Relaxed structures: Na2LiCo3O6

Films of Na2LiCo3O6 with (100) faces were cut to different thicknesses. Each has the bulk's composition, and bare surfaces. Indices refer to the conventional cell of the ordered crystal (C2/m). The in-plane lattice was held at the bulk's, and all atoms relaxed.

The (100) surface of Na2LiCo3O6 (C2/m), 6.3 Å film, relaxed in PBE (VASP):
12
Lattice="2.9057 0 0 0 6.0655 0 0 0 17.4515" pbc="T T F"
Na 0 3.356 6.431
O 1.453 1.579 6.699
Co 0 0.374 6.803
O 1.453 5.148 6.775
O 0 0.128 8.648
Li 1.453 1.884 8.726
Co 1.453 4.917 8.726
O 0 3.64 8.804
Co 0 3.394 10.648
O 1.453 4.686 10.677
O 1.453 2.189 10.752
Na 0 0.412 11.02

The (100) surface of Na2LiCo3O6 (C2/m), 12.6 Å film, relaxed in PBE (VASP):
24
Lattice="2.9057 0 0 0 6.0655 0 0 0 23.7435" pbc="T T F"
Na 0 3.342 6.398
O 1.453 1.557 6.685
Co 0 0.345 6.781
O 1.453 5.108 6.754
O 0 0.084 8.607
Li 1.453 2.102 8.622
Co 1.453 4.889 8.714
O 0 3.562 8.853
O 1.453 4.764 10.644
Na 0 0.508 10.804
Co 0 3.5 10.811
O 1.453 2.243 10.964
O 0 3.41 12.779
Co 1.453 2.152 12.933
Na 1.453 5.144 12.94
O 0 0.888 13.1
O 1.453 2.09 14.891
Co 0 0.763 15.029
Li 0 3.55 15.121
O 1.453 5.568 15.137
O 0 0.544 16.989
Co 1.453 5.308 16.962
O 0 4.095 17.059
Na 1.453 2.31 17.346

The (100) surface of Na2LiCo3O6 (C2/m), 18.9 Å film, relaxed in PBE (VASP):
36
Lattice="2.9057 0 0 0 6.0655 0 0 0 30.0355" pbc="T T F"
Na 0 3.346 6.399
O 1.453 1.561 6.686
Co 0 0.349 6.781
O 1.453 5.112 6.752
O 0 0.085 8.604
Li 1.453 2.108 8.625
Co 1.453 4.891 8.713
O 0 3.564 8.855
O 1.453 4.767 10.642
Na 0 0.512 10.797
Co 0 3.503 10.812
O 1.453 2.246 10.961
O 0 3.407 12.788
Co 1.453 2.141 12.928
Na 1.453 5.154 12.928
O 0 0.869 13.088
O 1.453 2.065 14.861
Co 0 0.735 15.018
Li 0 3.768 15.018
O 1.453 5.472 15.175
O 0 0.602 16.947
Na 1.453 2.382 17.108
Co 1.453 5.395 17.108
O 0 4.129 17.247
O 1.453 5.291 19.075
Na 0 0.959 19.238
Co 0 4.033 19.224
O 1.453 2.769 19.394
O 0 3.972 21.18
Co 1.453 2.645 21.322
O 0 1.385 21.431
Li 1.453 5.429 21.41
Co 0 1.122 23.255
O 1.453 2.424 23.283
O 1.453 5.975 23.35
Na 0 4.19 23.637
